Relaxed structures: Eu2MgO3

Biaxial strain was applied to Eu2MgO3 in the (010) plane. Positive strain is tensile. Indices refer to the conventional cell of the ordered crystal (Immm). The atoms and the rest of the lattice relaxed, so that the only stress is the imposed one.

Eu2MgO3 (Immm), -0.8% biaxial strain in the (010) plane, spin-polarized, relaxed in PBEsol (VASP):
{"group": "Immm", "cell": {"a": 3.256, "b": 4.876, "c": 10.154}, "sites": [["Eu", "4i", 0, 0, 0.1689], ["Mg", "2c", 0, 0, 0.5], ["O", "2b", 0, 0.5, 0.5], ["O", "4j", 0, 0.5, 0.141]]}

Eu2MgO3 (Immm), -1.6% biaxial strain in the (010) plane, spin-polarized, relaxed in PBEsol (VASP):
{"group": "Immm", "cell": {"a": 3.23, "b": 4.901, "c": 10.072}, "sites": [["Eu", "4i", 0, 0, 0.1695], ["Mg", "2c", 0, 0, 0.5], ["O", "2b", 0, 0.5, 0.5], ["O", "4j", 0, 0.5, 0.1408]]}

Eu2MgO3 (Immm), -2.4% biaxial strain in the (010) plane, spin-polarized, relaxed in PBEsol (VASP):
{"group": "Immm", "cell": {"a": 3.204, "b": 4.922, "c": 9.99}, "sites": [["Eu", "4i", 0, 0, 0.1701], ["Mg", "2c", 0, 0, 0.5], ["O", "2b", 0, 0.5, 0.5], ["O", "4j", 0, 0.5, 0.1406]]}

Eu2MgO3 (Immm), -2.4% biaxial strain in the (010) plane, other dimensions held, spin-polarized, relaxed in PBEsol (VASP):
{"group": "Immm", "cell": {"a": 3.204, "b": 4.855, "c": 9.99}, "sites": [["Eu", "4i", 0, 0, 0.1701], ["Mg", "2c", 0, 0, 0.5], ["O", "2b", 0, 0.5, 0.5], ["O", "4j", 0, 0.5, 0.1403]]}
